Relaxed structures from a DFT study of Si on W's site in WS2 (P63/mmc)

They can include metastable forms and reference structures, such as a clean host or a free molecule. Learned potentials proposed many of the starting structures, and made any amorphous part.

A periodic cell (S36SiW17), relaxed in HSE06:
54
Lattice="9.5115 0 0 4.7557 8.2372 0 0 0 12.4942" pbc="T T T"
S 7.815 0.843 1.484
S 6.271 3.691 1.547
S 9.504 3.734 1.502
S 11.037 6.412 1.497
S 4.693 0.905 1.589
S 3.152 3.615 1.625
S 7.896 6.437 1.598
S 4.791 6.463 1.652
S 1.443 0.973 1.876
Si 9.112 2.012 2.836
W 6.274 1.854 3.089
W 4.722 4.587 3.146
W 7.865 4.557 3.088
W 11.115 4.66 3.105
W 12.571 7.214 3.098
W 9.521 7.302 3.145
W 3.215 1.814 3.235
W 6.428 7.268 3.279
S 8.022 0.904 4.491
S 9.562 3.493 4.486
S 4.827 0.893 4.722
S 3.142 3.671 4.702
S 6.327 3.656 4.673
S 8.015 6.288 4.725
S 4.726 6.423 4.702
S 11.069 6.401 4.739
S 1.739 0.781 4.836
S 3.168 1.835 7.826
S 6.34 1.834 7.827
S 9.507 1.834 7.827
S 4.752 4.58 7.827
S 7.924 4.576 7.829
S 11.09 4.578 7.827
S 6.338 7.322 7.827
S 9.508 7.327 7.828
S 12.678 7.328 7.827
W 1.587 0.922 9.371
W 4.756 0.925 9.375
W 7.928 0.924 9.377
W 3.171 3.668 9.375
W 6.341 3.669 9.375
W 9.512 3.666 9.378
W 4.757 6.415 9.375
W 7.927 6.414 9.375
W 11.098 6.414 9.374
S 3.165 1.832 10.924
S 6.335 1.835 10.923
S 9.511 1.831 10.924
S 4.75 4.581 10.923
S 7.921 4.58 10.923
S 11.094 4.579 10.922
S 6.338 7.328 10.923
S 9.507 7.327 10.921
S 12.679 7.324 10.922

A periodic cell (S36SiW17, charge +1, net moment 1 μB), relaxed in DD-RSH-CAM:
54
Lattice="9.5115 0 0 4.7557 8.2372 0 0 0 12.4942" pbc="T T T"
S 1.744 0.801 1.391
S 4.847 0.92 1.516
S 3.143 3.693 1.53
S 8.015 6.301 1.516
S 4.721 6.44 1.531
S 11.082 6.421 1.536
S 6.334 3.672 1.568
S 8.053 0.945 1.761
S 9.559 3.492 1.762
W 6.43 7.297 2.947
W 3.211 1.821 2.995
W 4.725 4.603 3.093
W 11.107 4.654 3.139
W 9.511 7.328 3.094
W 12.603 7.271 3.147
W 6.285 1.882 3.161
W 7.86 4.57 3.163
Si 9.112 2.047 3.455
S 1.435 0.999 4.371
S 3.154 3.636 4.615
S 4.793 6.474 4.593
S 7.884 6.472 4.642
S 4.686 0.93 4.656
S 6.266 3.716 4.707
S 11.045 6.437 4.715
S 7.818 0.873 4.786
S 9.495 3.769 4.774
S 3.173 1.827 7.826
S 6.341 1.83 7.827
S 9.517 1.826 7.824
S 4.756 4.576 7.827
S 7.926 4.576 7.826
S 11.104 4.573 7.825
S 6.344 7.32 7.827
S 9.513 7.322 7.827
S 12.687 7.318 7.827
W 1.595 0.918 9.377
W 4.764 0.919 9.378
W 7.936 0.92 9.372
W 3.179 3.664 9.376
W 6.349 3.665 9.375
W 9.52 3.663 9.37
W 4.764 6.412 9.377
W 7.935 6.41 9.376
W 11.106 6.41 9.373
S 3.173 1.827 10.924
S 6.348 1.83 10.922
S 9.513 1.83 10.921
S 4.758 4.576 10.923
S 7.931 4.571 10.92
S 11.097 4.574 10.921
S 6.346 7.321 10.923
S 9.517 7.318 10.921
S 12.681 7.324 10.921

A periodic cell (S36SiW17, net moment 2 μB), relaxed in DD-RSH-CAM:
54
Lattice="9.5115 0 0 4.7557 8.2372 0 0 0 12.4942" pbc="T T T"
S 7.845 0.865 1.474
S 6.274 3.682 1.547
S 9.49 3.749 1.481
S 11.056 6.418 1.539
S 4.691 0.904 1.588
S 3.141 3.602 1.637
S 4.788 6.41 1.632
S 7.883 6.451 1.6
S 1.416 0.984 1.877
Si 9.112 2.049 2.826
W 6.29 1.849 3.09
W 4.724 4.556 3.15
W 7.864 4.567 3.088
W 11.091 4.63 3.109
W 9.507 7.309 3.148
W 12.631 7.257 3.098
W 3.207 1.775 3.256
W 6.386 7.273 3.257
S 8.079 0.934 4.49
S 9.538 3.509 4.505
S 4.85 0.888 4.733
S 6.336 3.647 4.676
S 3.131 3.664 4.711
S 7.985 6.31 4.719
S 4.72 6.39 4.706
S 11.09 6.407 4.697
S 1.736 0.799 4.847
S 3.168 1.832 7.824
S 6.34 1.832 7.825
S 9.506 1.833 7.825
S 4.75 4.578 7.824
S 7.924 4.575 7.826
S 11.09 4.577 7.825
S 6.337 7.322 7.825
S 9.507 7.325 7.826
S 12.677 7.327 7.824
W 1.587 0.922 9.371
W 4.757 0.923 9.375
W 7.929 0.924 9.377
W 3.171 3.667 9.374
W 6.341 3.668 9.374
W 9.512 3.667 9.378
W 4.757 6.414 9.374
W 7.926 6.414 9.374
W 11.098 6.414 9.374
S 3.164 1.831 10.925
S 6.335 1.835 10.924
S 9.511 1.831 10.926
S 4.749 4.579 10.924
S 7.919 4.579 10.924
S 11.095 4.579 10.924
S 6.336 7.327 10.925
S 9.507 7.324 10.923
S 12.678 7.323 10.924

A periodic cell (S36SiW17, charge -1, net moment 1 μB), relaxed in DD-RSH-CAM:
54
Lattice="9.5115 0 0 4.7557 8.2372 0 0 0 12.4942" pbc="T T T"
S 4.752 0.912 1.54
S 7.957 6.418 1.538
S 11.082 6.408 1.54
S 1.551 0.923 1.644
S 7.955 0.932 1.649
S 9.5 3.621 1.647
S 3.177 3.67 1.567
S 6.346 3.673 1.571
S 4.766 6.421 1.58
W 3.221 1.847 3.118
W 6.27 1.839 3.119
Si 9.536 1.85 3.122
W 4.756 4.58 3.118
W 7.895 4.633 3.119
W 11.13 4.612 3.119
W 6.398 7.268 3.118
W 9.511 7.322 3.118
W 12.635 7.261 3.118
S 1.552 0.921 4.593
S 7.955 0.931 4.588
S 9.501 3.621 4.593
S 4.753 0.911 4.697
S 3.177 3.67 4.67
S 6.346 3.673 4.665
S 4.766 6.42 4.657
S 7.957 6.419 4.699
S 11.083 6.408 4.697
S 3.168 1.83 7.816
S 6.342 1.829 7.816
S 9.51 1.83 7.816
S 4.754 4.576 7.818
S 7.926 4.575 7.817
S 11.095 4.574 7.816
S 6.339 7.322 7.817
S 9.511 7.323 7.819
S 12.681 7.323 7.816
W 1.588 0.919 9.368
W 4.76 0.921 9.369
W 7.931 0.92 9.368
W 3.173 3.664 9.369
W 6.345 3.664 9.369
W 9.515 3.664 9.369
W 4.759 6.411 9.368
W 7.93 6.41 9.369
W 11.102 6.41 9.369
S 3.168 1.829 10.921
S 6.342 1.829 10.921
S 9.511 1.829 10.921
S 4.755 4.575 10.919
S 7.926 4.574 10.92
S 11.095 4.574 10.921
S 6.34 7.323 10.92
S 9.512 7.322 10.918
S 12.681 7.323 10.921

A periodic cell (S36SiW17, charge -2), relaxed in DD-RSH-CAM:
54
Lattice="9.5115 0 0 4.7557 8.2372 0 0 0 12.4942" pbc="T T T"
S 4.766 0.911 1.528
S 11.093 6.423 1.535
S 1.541 0.937 1.649
S 9.508 3.619 1.648
S 3.164 3.662 1.573
S 6.34 3.676 1.572
S 4.766 6.397 1.572
S 7.944 6.42 1.561
S 7.975 0.944 1.653
W 3.229 1.822 3.116
W 6.276 1.839 3.117
Si 9.515 1.841 3.12
W 4.748 4.571 3.116
W 7.902 4.613 3.116
W 11.115 4.629 3.116
W 6.358 7.28 3.117
W 9.52 7.331 3.117
W 12.66 7.263 3.117
S 1.543 0.935 4.584
S 7.974 0.941 4.584
S 9.508 3.616 4.585
S 4.765 0.91 4.706
S 3.164 3.661 4.66
S 6.34 3.677 4.661
S 4.766 6.397 4.662
S 7.944 6.421 4.672
S 11.094 6.423 4.699
S 3.169 1.83 7.817
S 6.343 1.829 7.816
S 9.511 1.831 7.816
S 4.755 4.575 7.818
S 7.927 4.575 7.817
S 11.095 4.575 7.817
S 6.34 7.322 7.817
S 9.512 7.323 7.819
S 12.682 7.324 7.816
W 1.588 0.919 9.37
W 4.76 0.92 9.37
W 7.932 0.92 9.37
W 3.173 3.664 9.37
W 6.345 3.664 9.37
W 9.515 3.664 9.371
W 4.759 6.411 9.37
W 7.93 6.411 9.371
W 11.102 6.41 9.37
S 3.168 1.829 10.924
S 6.343 1.829 10.925
S 9.512 1.83 10.924
S 4.755 4.575 10.923
S 7.926 4.575 10.924
S 11.095 4.575 10.924
S 6.34 7.323 10.924
S 9.512 7.322 10.922
S 12.682 7.324 10.924

A periodic cell (S36SiW17), relaxed in DD-RSH-CAM:
54
Lattice="9.5115 0 0 4.7557 8.2372 0 0 0 12.4942" pbc="T T T"
S 7.817 0.844 1.481
S 6.271 3.691 1.546
S 9.505 3.734 1.499
S 11.039 6.413 1.497
S 4.693 0.906 1.586
S 3.152 3.615 1.622
S 7.895 6.438 1.596
S 4.792 6.462 1.647
S 1.444 0.972 1.871
Si 9.116 2.011 2.836
W 6.275 1.854 3.089
W 4.721 4.588 3.146
W 7.867 4.557 3.088
W 11.113 4.658 3.105
W 12.576 7.217 3.098
W 9.521 7.303 3.144
W 3.213 1.814 3.235
W 6.424 7.269 3.279
S 8.024 0.907 4.495
S 9.562 3.492 4.49
S 4.826 0.893 4.723
S 3.141 3.671 4.706
S 6.327 3.657 4.675
S 8.014 6.289 4.726
S 4.726 6.422 4.707
S 11.07 6.402 4.739
S 1.738 0.781 4.841
S 3.168 1.835 7.824
S 6.34 1.833 7.825
S 9.507 1.833 7.824
S 4.752 4.58 7.824
S 7.923 4.575 7.826
S 11.09 4.577 7.825
S 6.338 7.322 7.825
S 9.508 7.327 7.827
S 12.677 7.328 7.825
W 1.587 0.922 9.372
W 4.756 0.925 9.375
W 7.928 0.924 9.377
W 3.171 3.668 9.375
W 6.341 3.669 9.375
W 9.512 3.666 9.377
W 4.757 6.415 9.375
W 7.926 6.414 9.375
W 11.098 6.414 9.375
S 3.164 1.832 10.927
S 6.335 1.835 10.925
S 9.51 1.831 10.927
S 4.75 4.58 10.925
S 7.92 4.579 10.925
S 11.094 4.579 10.924
S 6.337 7.327 10.926
S 9.507 7.326 10.924
S 12.679 7.324 10.924
